Computed properties of Na3Au2I (P4/mmm)

This crystal was modelled from Cs3Au2I (P4/mmm) by replacing Cs by Na.

Method
VASP relaxed the cell in r2SCAN, with PBE PAW potentials (Na_pv, I, Au), a 450 eV cutoff, Gaussian smearing of 0.1 eV. A copy was also relaxed with PBEsol (VASP) and the machine-learned potential SevenNet-0.

Computing times, on virtual CPUs of a shared Intel Xeon server
Method | k-points | One run
r2SCAN (VASP) | 10×10×3 | not given
r2SCAN (GPAW) | 10×10×3 | 1.8 min on 4 CPUs
PBEsol (VASP) | 10×10×3 | not given
rSCAN (GPAW) | 10×10×3 | 4.2 min on 2 CPUs
HSE06 (VASP) | 10×10×4 | not given
N12-SX (VASP) | 6×6×2 | not given
SevenNet-0 | n/a | under 1 s on 1 CPU
One run is the wall time to compute the 6-atom cell from scratch, at fixed geometry with those k-points, plus any analysis of its bands, orbitals and charges, which differs between methods. HSE06 (VASP) takes its exact exchange from every second k-point along each axis.

A machine-learned potential finds that this structure, once disturbed, distorts and gains at least 36 meV per atom. The formation energy's elemental references include the I2 molecule. The density of states is a broadened average over interpolated bands, and can be 20% or more from the value at the Fermi level itself.

Structure
The crystal is tetragonal (P4/mmm). Its primitive cell in JSON:
{"lattice_angstrom": [[3.7426, 0.0, 0.0], [0.0, 3.7426, 0.0], [0.0, 0.0, 10.727]], "species": ["I", "Na", "Na", "Na", "Au", "Au"], "fractional": [[0.5, 0.5, 0.5], [0.0, 0.0, 0.0], [0.0, 0.0, 0.3179], [0.0, 0.0, 0.6821], [0.5, 0.5, 0.1406], [0.5, 0.5, 0.8594]]}

Properties
Property | r2SCAN | PBEsol | SevenNet-0
Formation energy (eV/atom) | −0.600 | −0.453 | −0.563
Volume per atom (Å³) | 25.04 | 24.32 | 26.71
Bulk modulus (GPa) | n/a | 24 | 23
Density of states at E_F (states/eV per atom) | 0.12 | 0.15 | n/a
Shear modulus (GPa) | n/a | 12 | 9
Debye temperature from elasticity (K) | n/a | 150 | 136

It has no band gap in r2SCAN. It has none in HSE06 either.

Stability
At 0 K, PBEsol finds no imaginary vibration at the zone centre.